Relaxed structures: Bi3Sb3SeTe8

In Bi3Sb3SeTe8, one Bi atom in 6 (site 3 of 3) was replaced by As or Sn. All runs used one cell of 30 atoms, in which the atoms and the lattice relaxed.

Bi3Sb3SeTe8 (P1), relaxed in PBE+D3(BJ) (VASP):
30
Lattice="0.0017 -8.5947 0.0051 10.1115 2.1466 0.0539 1.321 -2.1555 11.0928" pbc="T T T"
Te 3.895 -6.447 0.816
Te 3.895 -2.149 0.813
Bi 8.22 -4.298 1.548
Bi 8.219 -0.001 1.546
Bi 2.247 -4.299 2.249
Bi 2.248 -8.596 2.251
Te 6.667 -6.449 3.087
Te 6.666 -2.152 3.085
Te 10.459 -4.305 3.828
Te 10.458 -0.008 3.825
Te 4.254 -8.596 4.595
Te 4.253 -4.298 4.593
Sb 8.691 -6.451 5.306
Sb 8.69 -2.154 5.304
Sb 2.685 -6.449 5.958
Sb 2.684 -2.152 5.955
Se 7.394 -4.307 6.646
Se 7.393 -0.01 6.643
Te 10.984 -6.452 7.443
Te 10.983 -2.154 7.441
Te 4.771 -6.45 8.063
Te 4.77 -2.153 8.06
Sb 9.14 -4.305 8.82
Sb 9.14 -0.008 8.817
Bi 3.207 -8.6 9.579
Bi 3.206 -4.303 9.576
Te 7.582 -6.455 10.232
Te 7.582 -2.158 10.23
Te 11.394 -8.603 11.114
Te 11.393 -4.305 11.111

Bi3Sb3SeTe8 (P1), relaxed in LDA (CP2K):
30
Lattice="0.0005 -8.5791 0.0048 10.0355 2.1442 0.0613 1.3189 -2.151 11.0718" pbc="T T T"
Te 3.852 -6.435 0.817
Te 3.852 -2.145 0.814
Bi 8.173 0 1.548
Bi 8.174 -4.289 1.55
Bi 2.227 -8.58 2.243
Bi 2.227 -4.291 2.24
Te 6.63 -6.436 3.068
Te 6.63 -2.146 3.066
Te 10.382 -4.296 3.831
Te 10.381 -0.006 3.829
Te 4.227 -8.58 4.575
Te 4.227 -4.29 4.573
Sb 8.623 -6.436 5.304
Sb 8.623 -2.147 5.301
Sb 2.68 -6.438 5.946
Sb 2.68 -2.148 5.944
Se 7.333 -4.298 6.644
Se 7.333 -0.008 6.642
Te 10.906 -6.439 7.435
Te 10.906 -2.149 7.432
Te 4.738 -6.438 8.066
Te 4.738 -2.148 8.064
Sb 9.068 -4.296 8.807
Sb 9.068 -0.006 8.804
Bi 3.183 -8.583 9.565
Bi 3.182 -4.294 9.562
Te 7.535 -6.442 10.23
Te 7.535 -2.153 10.228
Te 11.319 -4.296 11.099
Te 11.318 -0.006 11.096

As substituting for Bi (site 3 of 3) in Bi3Sb3SeTe8 (P1), 1 in 6, relaxed in PBE+D3(BJ) (VASP):
30
Lattice="0.0007 -8.551 0.0049 10.1184 2.1369 0.0813 1.3528 -2.1442 10.9946" pbc="T T T"
Te 0.046 -4.281 0.043
Te 3.819 -6.267 0.927
Te 3.811 -2.282 0.916
Bi 8.233 -4.27 1.545
Bi 8.243 -0.006 1.558
As 2.334 -4.272 2.179
Bi 2.183 -8.553 2.261
Te 6.717 -6.414 3.111
Te 6.68 -2.14 3.104
Te 10.523 -4.209 3.768
Te 10.542 -0.08 3.774
Te 4.125 -4.282 4.359
Te 4.251 -8.548 4.544
Sb 8.843 -6.413 5.211
Sb 8.697 -2.142 5.308
Sb 2.657 -6.415 5.87
Sb 2.69 -2.143 5.879
Se 7.468 -4.301 6.621
Se 7.429 0.008 6.595
Te 11.013 -6.423 7.441
Te 11.005 -2.138 7.427
Te 4.806 -6.396 7.942
Te 4.819 -2.162 7.979
Sb 9.194 -4.279 8.815
Sb 9.121 -0.013 8.779
Bi 3.264 -8.532 9.49
Bi 3.233 -4.301 9.496
Te 7.589 -6.414 10.175
Te 7.548 -2.155 10.234
Te 11.431 -8.553 11.027

As substituting for Bi (site 3 of 3) in Bi3Sb3SeTe8 (P1), 1 in 6, relaxed in LDA (CP2K):
30
Lattice="0.0014 -8.5398 0.007 10.0487 2.1332 0.0886 1.3522 -2.1441 10.9787" pbc="T T T"
Te 0.056 -4.272 0.052
Te 3.77 -6.258 0.926
Te 3.767 -2.281 0.916
Bi 8.194 -4.267 1.549
Bi 8.19 -0.004 1.56
As 2.282 -4.267 2.168
Bi 2.169 -8.543 2.255
Te 6.685 -6.404 3.094
Te 6.65 -2.14 3.09
Te 10.456 -4.209 3.776
Te 10.471 -0.079 3.779
Te 4.098 -4.277 4.342
Te 4.229 -8.54 4.529
Sb 8.778 -6.407 5.217
Sb 8.638 -2.138 5.311
Sb 2.662 -6.406 5.86
Sb 2.686 -2.144 5.868
Se 7.42 -4.295 6.629
Se 7.382 0.003 6.602
Te 10.947 -6.416 7.431
Te 10.941 -2.14 7.42
Te 4.775 -6.394 7.958
Te 4.788 -2.158 7.988
Sb 9.131 -4.278 8.803
Sb 9.071 -0.014 8.77
Bi 3.236 -8.526 9.484
Bi 3.217 -4.295 9.485
Te 7.557 -6.411 10.177
Te 7.517 -2.153 10.228
Te 11.366 -0.009 11.02

Sn substituting for Bi (site 3 of 3) in Bi3Sb3SeTe8 (P1), 1 in 6, relaxed in PBE+D3(BJ) (VASP):
30
Lattice="0.0298 -8.5476 -0.0123 10.1277 2.1023 0.0889 1.3654 -2.1257 11.0356" pbc="T T T"
Te 3.921 -6.357 0.816
Te 3.905 -2.149 0.817
Bi 8.261 -4.298 1.55
Bi 8.254 -0.038 1.57
Bi 2.281 -8.545 2.211
Sn 2.275 -4.265 2.224
Te 6.726 -6.445 3.099
Te 6.693 -2.174 3.112
Te 10.513 -4.299 3.815
Te 10.501 -0.031 3.832
Te 4.3 -8.538 4.541
Te 4.264 -4.261 4.508
Sb 8.822 -6.438 5.27
Sb 8.725 -2.181 5.335
Sb 2.735 -6.398 5.9
Sb 2.732 -2.145 5.91
Se 7.454 -4.287 6.648
Se 7.419 -0.064 6.66
Te 11.043 -6.442 7.431
Te 11.03 -2.166 7.442
Te 4.84 -6.383 7.989
Te 4.828 -2.121 8.013
Sb 9.205 -4.299 8.822
Sb 9.146 -0.043 8.799
Bi 3.3 -8.522 9.531
Bi 3.273 -4.259 9.534
Te 7.621 -6.461 10.198
Te 7.587 -2.191 10.246
Te 11.482 -8.565 11.063
Te 11.471 -4.292 11.092

Sn substituting for Bi (site 3 of 3) in Bi3Sb3SeTe8 (P1), 1 in 6, relaxed in LDA (CP2K):
30
Lattice="0.0281 -8.5329 -0.0106 10.058 2.1004 0.0947 1.3626 -2.1239 11.0171" pbc="T T T"
Te 3.869 -6.342 0.824
Te 3.852 -2.153 0.827
Bi 8.222 -4.288 1.55
Bi 8.213 -0.038 1.57
Bi 2.251 -8.533 2.211
Sn 2.265 -4.261 2.215
Te 6.699 -6.432 3.08
Te 6.66 -2.169 3.093
Te 10.443 -4.288 3.816
Te 10.433 -0.033 3.833
Te 4.269 -8.524 4.524
Te 4.225 -4.254 4.482
Sb 8.77 -6.427 5.262
Sb 8.658 -2.178 5.338
Sb 2.727 -6.388 5.891
Sb 2.725 -2.139 5.901
Se 7.402 -4.276 6.647
Se 7.367 -0.067 6.658
Te 10.972 -6.429 7.423
Te 10.96 -2.162 7.433
Te 4.804 -6.372 7.995
Te 4.797 -2.118 8.02
Sb 9.142 -4.291 8.811
Sb 9.082 -0.043 8.787
Bi 3.276 -8.509 9.52
Bi 3.25 -4.251 9.523
Te 7.581 -6.449 10.195
Te 7.55 -2.186 10.244
Te 11.412 -8.551 11.055
Te 11.406 -4.284 11.085
